Pb2SnSe2Te (I4/mmm)

The starting structure is that of PbSe (Fm-3m), with 1/3 of the Pb replaced by Sn and 1/3 of the Se replaced by Te in one ordered arrangement.

GPAW relaxed the cell in LDA, with GPAW's LDA PAW data sets, plane waves to 550 eV, Gaussian smearing of 0.02 eV. A copy was also relaxed with the machine-learned potential MACE-MPA-0.

Computing times, on virtual CPUs of a shared server
Method | k-points | One run
LDA (GPAW) | 6×6×6 | 7.8 min on 2 CPUs
r2SCAN (VASP) | 6×6×6 | not given
MACE-MPA-0 | n/a | under 1 s on 1 CPU
One run is the wall time to compute the 6-atom cell from scratch, at fixed geometry with those k-points, plus any analysis of its bands, orbitals and charges, which differs between methods.

Formation energy (eV/atom): LDA gives −0.430, MACE-MPA-0 gives −0.475
Volume per atom (Å³): LDA gives 28.22, MACE-MPA-0 gives 31.02
Bulk modulus (GPa): LDA gives 55, MACE-MPA-0 gives 40
Shear modulus (GPa): LDA gives 30, MACE-MPA-0 gives 19
Debye temperature from elasticity (K): LDA gives 210, MACE-MPA-0 gives 171
Highest TO phonon at Γ (cm⁻¹): LDA gives 111, MACE-MPA-0 gives 114

It has no band gap in LDA.

The polar vibrations of monochalcogenides of Ge, Sn or Pb are sensitive to the pseudopotential, the basis and, with a narrow gap or none, the k-mesh. Under one functional, two programs can differ on them by tens of cm⁻¹, and even on whether the cell is stable, so a difference between methods needn't come from the functional. At 0 K, LDA finds no imaginary vibration at the zone centre, though MACE-MPA-0 finds a vibration that is very soft or unstable.

Tetragonal, I4/mmm (No. 139), with a = 4.305 Å, c = 18.273 Å
Se 4e (0, 0, 0.3380)
Sn 2b (0, 0, 1/2)
Te 2a (0, 0, 0)
Pb 4e (0, 0, 0.1724)

Sn has 2 Se at 2.96 and 4 Te at 3.04 Å.